Relaxed structures: Mn4NiAuN2

Films of Mn4NiAuN2 with (11-20) faces were cut to different thicknesses. Each has the bulk's composition, and bare surfaces. Indices refer to the conventional cell of the ordered crystal (P-6m2). The in-plane lattice was held at the bulk's, and all atoms relaxed.

The (11-20) surface of Mn4NiAuN2 (P-6m2), 4.2 Å film, spin-polarized, relaxed in PBEsol (doubtful):
24
Lattice="12.589 0 0 0 4.8507 0 0 0 15.8004" pbc="T T F"
N 3.007 4.045 6.432
N 9.582 4.045 6.432
Au 6.295 0.968 6.491
Mn 4.138 2.56 6.532
Mn 8.451 2.56 6.532
Mn 1.812 0.663 6.56
Mn 10.777 0.663 6.56
Ni 0 2.392 6.791
N 3.047 1.595 7.9
N 9.542 1.595 7.9
Mn 2.125 3.23 7.9
Mn 10.464 3.23 7.9
Au 6.295 3.418 7.9
Ni 0 4.644 7.9
Mn 3.905 4.777 7.9
Mn 8.684 4.777 7.9
Ni 0 2.392 9.009
Mn 1.812 0.663 9.24
Mn 10.777 0.663 9.24
Au 6.295 0.968 9.309
Mn 4.138 2.56 9.268
Mn 8.451 2.56 9.268
N 3.007 4.045 9.369
N 9.582 4.045 9.369

The (11-20) surface of Mn4NiAuN2 (P-6m2), 4.2 Å film, spin-polarized, relaxed in r2SCAN (doubtful):
24
Lattice="12.8587 0 0 0 4.9525 0 0 0 15.8004" pbc="T T F"
Au 6.429 0.905 6.371
Mn 4.344 2.617 6.376
Mn 8.515 2.617 6.376
Mn 1.825 0.678 6.468
Mn 11.034 0.678 6.468
N 3.135 4.146 6.531
N 9.723 4.146 6.531
Ni 0 2.368 6.778
Mn 4.218 0.043 7.9
Mn 8.641 0.043 7.9
N 3.172 1.663 7.9
N 9.686 1.663 7.9
Mn 2.025 3.25 7.9
Mn 10.833 3.25 7.9
Au 6.429 3.422 7.9
Ni 0 4.834 7.9
Ni 0 2.368 9.022
Mn 1.825 0.678 9.332
Mn 11.034 0.678 9.332
N 3.135 4.146 9.269
N 9.723 4.146 9.269
Au 6.429 0.905 9.43
Mn 4.344 2.617 9.424
Mn 8.515 2.617 9.424

The (11-20) surface of Mn4NiAuN2 (P-6m2), 5.6 Å film, spin-polarized, relaxed in PBEsol:
32
Lattice="12.589 0 0 0 4.8507 0 0 0 17.2005" pbc="T T F"
Au 6.295 0.929 6.471
Mn 4.101 2.553 6.547
Mn 8.488 2.553 6.547
N 3.026 4.063 6.453
N 9.563 4.063 6.453
Mn 1.933 0.703 6.677
Mn 10.656 0.703 6.677
Ni 0 2.159 7.079
Mn 4.078 0.063 7.783
Mn 8.511 0.063 7.783
Mn 2.052 3.225 7.832
Mn 10.537 3.225 7.832
Au 6.295 3.342 7.794
Ni 0 4.65 7.824
N 3.08 1.638 7.899
N 9.509 1.638 7.899
N 3.08 4.064 9.302
N 9.509 4.064 9.302
Mn 2.052 0.8 9.368
Mn 10.537 0.8 9.368
Au 6.295 0.917 9.406
Ni 0 2.225 9.376
Mn 4.078 2.489 9.417
Mn 8.511 2.489 9.417
Ni 0 4.585 10.122
Mn 1.933 3.129 10.524
Mn 10.656 3.129 10.524
Mn 4.101 0.128 10.654
Mn 8.488 0.128 10.654
N 3.026 1.637 10.747
N 9.563 1.637 10.747
Au 6.295 3.354 10.73

The (11-20) surface of Mn4NiAuN2 (P-6m2), 5.6 Å film, spin-polarized, relaxed in r2SCAN (doubtful):
32
Lattice="12.8587 0 0 0 4.9525 0 0 0 17.2005" pbc="T T F"
Au 6.429 0.891 6.258
Mn 4.325 2.639 6.288
Mn 8.534 2.639 6.288
Mn 1.838 0.707 6.525
Mn 11.021 0.707 6.525
N 3.102 4.155 6.492
N 9.757 4.155 6.492
Ni 0 2.279 6.998
Au 6.429 3.358 7.736
Mn 4.298 0.041 7.819
Mn 8.561 0.041 7.819
N 3.159 1.67 7.818
N 9.7 1.67 7.818
Mn 2.01 3.281 7.842
Mn 10.849 3.281 7.842
Ni 0 4.802 7.876
Ni 0 2.326 9.324
Mn 2.01 0.805 9.359
Mn 10.849 0.805 9.359
Mn 4.298 2.518 9.382
Mn 8.561 2.518 9.382
N 3.159 4.146 9.383
N 9.7 4.146 9.383
Au 6.429 0.882 9.465
Ni 0 4.756 10.203
N 3.102 1.679 10.708
N 9.757 1.679 10.708
Mn 1.838 3.183 10.676
Mn 11.021 3.183 10.676
Mn 4.325 0.163 10.913
Mn 8.534 0.163 10.913
Au 6.429 3.367 10.943

The (11-20) surface of Mn4NiAuN2 (P-6m2), 7.0 Å film, spin-polarized, relaxed in PBEsol:
40
Lattice="12.589 0 0 0 4.8507 0 0 0 18.6007" pbc="T T F"
Au 6.295 0.9 6.427
Mn 4.087 2.539 6.506
Mn 8.502 2.539 6.506
N 3.028 4.058 6.458
N 9.561 4.058 6.458
Mn 1.887 0.678 6.659
Mn 10.702 0.678 6.659
Ni 0 2.128 7.125
Mn 4.08 0.05 7.813
Mn 8.509 0.05 7.813
Au 6.295 3.295 7.797
N 3.054 1.627 7.869
N 9.535 1.627 7.869
Mn 2.093 3.241 7.861
Mn 10.496 3.241 7.861
Ni 0 4.642 7.995
Mn 1.919 0.839 9.3
Au 6.295 0.842 9.3
Mn 10.67 0.839 9.3
Mn 4.062 2.453 9.3
Mn 8.527 2.453 9.3
Ni 0 2.623 9.3
N 3.09 4.088 9.3
N 9.499 4.088 9.3
Ni 0 4.642 10.606
N 3.054 1.627 10.732
N 9.535 1.627 10.732
Mn 2.093 3.241 10.74
Mn 10.496 3.241 10.74
Mn 4.08 0.05 10.788
Mn 8.509 0.05 10.788
Au 6.295 3.295 10.803
Ni 0 2.128 11.476
Mn 1.887 0.678 11.941
Mn 10.702 0.678 11.941
Mn 4.087 2.539 12.095
Mn 8.502 2.539 12.095
N 3.028 4.058 12.143
N 9.561 4.058 12.143
Au 6.295 0.9 12.173

The (11-20) surface of Mn4NiAuN2 (P-6m2), 7.0 Å film, spin-polarized, relaxed in r2SCAN (doubtful):
40
Lattice="12.8587 0 0 0 4.9525 0 0 0 18.6007" pbc="T T F"
Au 6.429 0.876 6.193
Mn 4.322 2.645 6.242
Mn 8.537 2.645 6.242
N 3.08 4.144 6.44
N 9.779 4.144 6.44
Mn 1.799 0.688 6.488
Mn 11.06 0.688 6.488
Ni 0 2.194 7.089
Au 6.429 3.338 7.709
Mn 4.275 0.043 7.763
Mn 8.584 0.043 7.763
N 3.151 1.68 7.767
N 9.708 1.68 7.767
Mn 2.031 3.285 7.841
Mn 10.828 3.285 7.841
Ni 0 4.756 7.965
Au 6.429 0.825 9.3
Mn 1.859 0.853 9.3
Mn 11 0.853 9.3
Mn 4.315 2.5 9.3
Mn 8.544 2.5 9.3
Ni 0 2.694 9.3
N 3.124 4.15 9.3
N 9.735 4.15 9.3
Ni 0 4.756 10.636
Mn 4.275 0.043 10.837
Mn 8.584 0.043 10.837
N 3.151 1.68 10.834
N 9.708 1.68 10.834
Mn 2.031 3.285 10.76
Mn 10.828 3.285 10.76
Au 6.429 3.338 10.892
Ni 0 2.194 11.512
Mn 1.799 0.688 12.113
Mn 11.06 0.688 12.113
N 3.08 4.144 12.16
N 9.779 4.144 12.16
Au 6.429 0.876 12.408
Mn 4.322 2.645 12.359
Mn 8.537 2.645 12.359
